Relaxed structures: CsHSe

In CsHSe, every Se atom was replaced by S or Te. Each began in the structure of CsHSe, and the atoms and the lattice relaxed within its symmetry.

CsHSe (P21/m), relaxed in r2SCAN (our DFT code):
{"group": "P2_1/m", "cell": {"a": 4.976, "b": 5.642, "c": 7.52, "beta": 102.86}, "sites": [["Cs", "2e", 0.2371, 0.25, 0.255], ["H", "2e", 0.4803, 0.75, 0.1057], ["Se", "2e", 0.2605, 0.25, 0.7552]]}

CsHSe (P21/m), relaxed in SG4 (VASP):
{"group": "P2_1/m", "cell": {"a": 4.938, "b": 5.573, "c": 7.45, "beta": 102.58}, "sites": [["Cs", "2e", 0.2374, 0.25, 0.2556], ["H", "2e", 0.4755, 0.75, 0.1007], ["Se", "2e", 0.2618, 0.25, 0.7578]]}

CsHSe (P21/m), relaxed in r2SCAN+D3(BJ)-ATM (our DFT code):
{"group": "P2_1/m", "cell": {"a": 4.881, "b": 5.645, "c": 7.463, "beta": 104.1}, "sites": [["Cs", "2e", 0.2393, 0.25, 0.2552], ["H", "2e", 0.4724, 0.75, 0.1036], ["Se", "2e", 0.2588, 0.25, 0.7554]]}

CsHSe (P21/m), relaxed in LDA (SIESTA):
{"group": "P2_1/m", "cell": {"a": 4.858, "b": 5.224, "c": 7.12, "beta": 104.32}, "sites": [["Cs", "2e", 0.2177, 0.25, 0.2627], ["H", "2e", 0.4558, 0.75, 0.0618], ["Se", "2e", 0.2877, 0.25, 0.7692]]}

CsHS (P21/m), relaxed in r2SCAN (our DFT code):
{"group": "P2_1/m", "cell": {"a": 4.877, "b": 5.395, "c": 7.265, "beta": 102.19}, "sites": [["Cs", "2e", 0.2222, 0.25, 0.2611], ["H", "2e", 0.4882, 0.75, 0.0999], ["S", "2e", 0.2779, 0.25, 0.7637]]}

CsHS (P21/m), relaxed in SG4 (VASP):
{"group": "P2_1/m", "cell": {"a": 4.865, "b": 5.306, "c": 7.201, "beta": 101.89}, "sites": [["Cs", "2e", 0.2223, 0.25, 0.2615], ["H", "2e", 0.4884, 0.75, 0.0956], ["S", "2e", 0.2784, 0.25, 0.7651]]}

CsHS (P21/m), relaxed in r2SCAN+D3(BJ)-ATM (our DFT code):
{"group": "P2_1/m", "cell": {"a": 4.827, "b": 5.366, "c": 7.21, "beta": 103.17}, "sites": [["Cs", "2e", 0.2216, 0.25, 0.2614], ["H", "2e", 0.4829, 0.75, 0.0952], ["S", "2e", 0.2797, 0.25, 0.7647]]}

CsHS (P21/m), relaxed in LDA (SIESTA):
{"group": "P2_1/m", "cell": {"a": 4.825, "b": 4.949, "c": 6.844, "beta": 104.47}, "sites": [["Cs", "2e", 0.2004, 0.25, 0.2643], ["H", "2e", 0.4742, 0.75, 0.0525], ["S", "2e", 0.3084, 0.25, 0.7724]]}

CsHTe (P21/m), relaxed in SG4 (VASP):
{"group": "P2_1/m", "cell": {"a": 5.113, "b": 5.959, "c": 7.851, "beta": 104.74}, "sites": [["Cs", "2e", 0.2577, 0.25, 0.2466], ["H", "2e", 0.4628, 0.75, 0.1034], ["Te", "2e", 0.2391, 0.25, 0.744]]}

CsHTe (P21/m), relaxed in r2SCAN+D3(BJ)-ATM (our DFT code):
{"group": "P2_1/m", "cell": {"a": 5.118, "b": 6.001, "c": 7.89, "beta": 106.5}, "sites": [["Cs", "2e", 0.255, 0.25, 0.2449], ["H", "2e", 0.4627, 0.75, 0.101], ["Te", "2e", 0.2405, 0.25, 0.7414]]}

CsHS (P21/m), held on the lattice of CsHSe, relaxed in r2SCAN (our DFT code):
{"group": "P2_1/m", "cell": {"a": 4.956, "b": 5.657, "c": 7.52, "beta": 102.69}, "sites": [["Cs", "2e", 0.2306, 0.25, 0.2589], ["H", "2e", 0.4989, 0.75, 0.1149], ["S", "2e", 0.2628, 0.25, 0.7584]]}

CsHS (P21/m), held on the lattice of CsHSe, relaxed in SG4 (VASP):
{"group": "P2_1/m", "cell": {"a": 4.922, "b": 5.586, "c": 7.45, "beta": 102.44}, "sites": [["Cs", "2e", 0.229, 0.25, 0.259], ["H", "2e", 0.4993, 0.75, 0.1132], ["S", "2e", 0.2607, 0.25, 0.7585]]}

CsHS (P21/m), held on the lattice of CsHSe, relaxed in r2SCAN+D3(BJ)-ATM (our DFT code):
{"group": "P2_1/m", "cell": {"a": 4.867, "b": 5.656, "c": 7.464, "beta": 103.96}, "sites": [["Cs", "2e", 0.2322, 0.25, 0.2589], ["H", "2e", 0.4912, 0.75, 0.1119], ["S", "2e", 0.2625, 0.25, 0.7591]]}

CsHS (P21/m), held on the lattice of CsHSe, relaxed in LDA (SIESTA):
{"group": "P2_1/m", "cell": {"a": 4.661, "b": 5.392, "c": 7.142, "beta": 103.0}, "sites": [["Cs", "2e", 0.2223, 0.25, 0.2621], ["H", "2e", 0.4638, 0.75, 0.0951], ["S", "2e", 0.2759, 0.25, 0.7667]]}
